Relaxed structures: Ge9Si5

One point defect at a time was put into Ge9Si5: Ge-on-Si antisite (site 2 of 5); Si-on-Ge antisite (site 7 of 9). The perfect cell has 42 atoms. Its lattice was held, and the atoms relaxed.

Ge9Si5 (Cm), relaxed in PBEsol (Quantum ESPRESSO):
{"group": "Cm", "cell": {"a": 6.832, "b": 3.944, "c": 22.632, "beta": 95.78}, "sites": [["Ge", "2a", 0.0351, 0.5, 0.6057], ["Ge", "2a", 0.144, 0, 0.4317], ["Ge", "2a", 0.1784, 0.5, 0.0352], ["Ge", "2a", 0.2146, 0.5, 0.1439], ["Ge", "2a", 0.249, 0, 0.7472], ["Ge", "2a", 0.3938, 0, 0.1813], ["Ge", "2a", 0.4302, 0, 0.2903], ["Ge", "2a", 0.4629, 0.5, 0.8887], ["Ge", "2a", 0.4992, 0.5, 0.9977], ["Si", "2a", 0.0706, 0.5, 0.7122], ["Si", "2a", 0.1085, 0, 0.3251], ["Si", "2a", 0.2846, 0, 0.8538], ["Si", "2a", 0.3223, 0.5, 0.4667], ["Si", "2a", 0.3568, 0.5, 0.5707]]}

A neutral Ge-on-Si antisite (site 2 of 5) in Ge9Si5 (Cm), 42-atom cell, relaxed in PBEsol (Quantum ESPRESSO):
42
Lattice="5.9165 3.4159 0 -5.9165 3.4159 0 -1.9722 -1.1386 22.5168" pbc="T T T"
Ge -0.001 0 0.05
Ge -1.971 3.416 0.052
Ge 1.972 3.417 0.052
Ge 0 0 2.501
Ge -1.972 3.416 2.505
Ge 1.972 3.416 2.505
Si -3.945 2.278 3.286
Si 0 2.276 3.286
Si 3.945 2.278 3.286
Ge -3.946 2.279 5.684
Ge 0.001 2.275 5.684
Ge 3.946 2.278 5.684
Si -1.975 1.141 6.47
Si 1.976 1.141 6.471
Si 0 4.551 6.47
Ge -1.976 1.141 8.866
Ge 1.976 1.141 8.867
Ge 0 4.55 8.866
Si 0 0 9.627
Si -1.972 3.416 9.664
Si 1.972 3.416 9.664
Ge 0 0 12.006
Si -1.972 3.416 12.008
Si 1.972 3.416 12.008
Ge -3.914 2.26 12.814
Ge 0 2.312 12.814
Ge 3.914 2.26 12.814
Si -3.941 2.275 15.209
Si 0 2.282 15.209
Si 3.94 2.275 15.209
Ge -1.97 1.137 15.99
Ge 1.969 1.137 15.991
Ge 0 4.557 15.99
Ge -1.97 1.137 18.443
Ge 1.97 1.137 18.443
Ge 0 4.557 18.443
Ge 0 0 19.288
Ge -1.972 3.416 19.281
Ge 1.972 3.416 19.281
Ge 0 0 21.731
Ge -1.972 3.416 21.726
Ge 1.972 3.416 21.726

A neutral Si-on-Ge antisite (site 7 of 9) in Ge9Si5 (Cm), 42-atom cell, relaxed in PBEsol (Quantum ESPRESSO):
42
Lattice="5.9165 3.4159 0 -5.9165 3.4159 0 -1.9722 -1.1386 22.5168" pbc="T T T"
Ge 0 0.001 0.057
Ge -1.973 3.416 0.057
Ge 1.973 3.415 0.057
Ge 0 0.002 2.514
Ge -1.974 3.415 2.514
Ge 1.974 3.415 2.514
Si -3.947 2.276 3.301
Si 0 2.28 3.301
Si -1.969 5.692 3.301
Ge -3.947 2.276 5.703
Ge 0 2.281 5.703
Ge -1.969 5.692 5.703
Si -1.972 1.139 6.482
Si 1.973 1.139 6.482
Si 0 4.555 6.517
Ge -1.972 1.139 8.877
Ge 1.972 1.139 8.877
Si 0 4.555 8.876
Si -5.916 3.384 9.652
Si -1.944 3.432 9.652
Si 1.944 3.432 9.652
Si -5.917 3.411 11.997
Si -1.968 3.418 11.997
Si 1.967 3.418 11.997
Ge -3.942 2.279 12.788
Ge 0 2.274 12.789
Ge 3.941 2.279 12.789
Si -3.943 2.278 15.19
Si 0 2.275 15.19
Si 3.942 2.278 15.19
Ge -1.973 1.139 15.978
Ge 1.972 1.138 15.978
Ge -0.001 4.554 15.971
Ge -1.972 1.139 18.434
Ge 1.972 1.138 18.434
Ge 0 4.554 18.429
Ge -5.917 3.415 19.278
Ge -1.971 3.416 19.28
Ge 1.972 3.416 19.278
Ge 0 0 21.727
Ge -1.972 3.416 21.73
Ge 1.972 3.416 21.727
